Cubic TiIrCo4 from first principles

The starting structure is a calculated one from the Alexandria database (agm001186103).

Method
We optimised the atoms and lattice with plane-wave PBEsol, keeping the symmetry. For comparison we relaxed it with the machine-learned potential MACE-MPA-0.

Computing times, on virtual CPUs of a shared AMD EPYC server
Method | k-points | One run
PBEsol | 10×10×10 | 45 s on 1 CPU
r2SCAN | 10×10×10 | 49 s on 1 CPU
MACE-MPA-0 | n/a | under 1 s on 1 CPU
PBEsol+DMFT (w2dynamics) | 8×8×8 | not given
One run is the wall time to compute the 6-atom cell from scratch, at fixed geometry with those k-points, plus any analysis of its bands, orbitals and charges, which differs between methods. DMFT's k-points and times are for primitive cells, which can have fewer atoms, and one run covers its bands and all the iterations of its loop.

The density of states is a broadened average over interpolated bands, and can be 20% or more from the value at the Fermi level itself. The spins were started parallel, and another order may lie lower.

Properties
Formation energy (eV/atom): PBEsol gives −0.235, MACE-MPA-0 gives −0.230
Bulk modulus (GPa): PBEsol gives 245, MACE-MPA-0 gives 209
Density of states within 0.4 eV of E_F (states/eV per atom): PBEsol gives 1.25
Shear modulus (GPa): PBEsol gives 106, MACE-MPA-0 gives 90

The hybrid HISS in a DFT program has no result, as its electronic state failed the program's own checks. The hybrid HSE06 in a DFT program has no result, as its electronic state failed the program's own checks.

Stability
At 0 K, PBEsol finds no imaginary vibration at the zone centre.

Structure
data_TiIrCo4
_symmetry_space_group_name_H-M 'F-43m'
_symmetry_Int_Tables_number 216
_cell_length_a 6.558
_cell_length_b 6.558
_cell_length_c 6.558
_cell_angle_alpha 90
_cell_angle_beta 90
_cell_angle_gamma 90
loop_
_atom_site_label
_atom_site_fract_x
_atom_site_fract_y
_atom_site_fract_z
Ti1 0 0 0
Co1 0.1247 0.1247 0.6247
Ir1 0.25 0.25 0.25